Monoclinic TaSnS2Se2 from first principles

TaSnS2Se2 was built from TaPtS2Se2 (C2/m; itself made from PtSe2 by substitution) by replacing Pt by Sn.

How was it computed?
We optimised the atoms and lattice with plane-wave PBE+D3(BJ) in VASP, keeping the symmetry.

Computing times, on virtual CPUs of a shared server
Method | k-points | One run
PBE+D3(BJ) (VASP) | 11×8×11 | 3 min on 4 CPUs
One run is the wall time to compute the 6-atom cell from scratch, at fixed geometry with those k-points, plus any analysis of its bands, orbitals and charges, which differs between methods.

The density of states is a broadened average over interpolated bands, and can be 20% or more from the value at the Fermi level itself. The formation energy's elemental references include the S8 molecule.

Where are the atoms?
The crystal is monoclinic (C2/m). Its primitive cell in extended XYZ format, in Å:
6
Lattice="0 3.5642 0 -3.1435 0 5.8569 6.6177 -1.7821 -0.05" pbc="T T T"
S 2.732 0 4.245
S 0.742 1.782 1.562
Se 4.234 1.782 0.984
Se -0.76 0 4.823
Ta 0 0 0
Sn -1.572 1.782 2.928

What does the calculation predict?
Method | Formation energy (eV/atom) | Volume per atom (Å³) | Density of states at E_F (states/eV per atom)
PBE+D3(BJ) | −0.668 | 22.93 | 0.34

It has no band gap in PBE+D3(BJ), and the states at the Fermi level are mainly Ta d and Se p.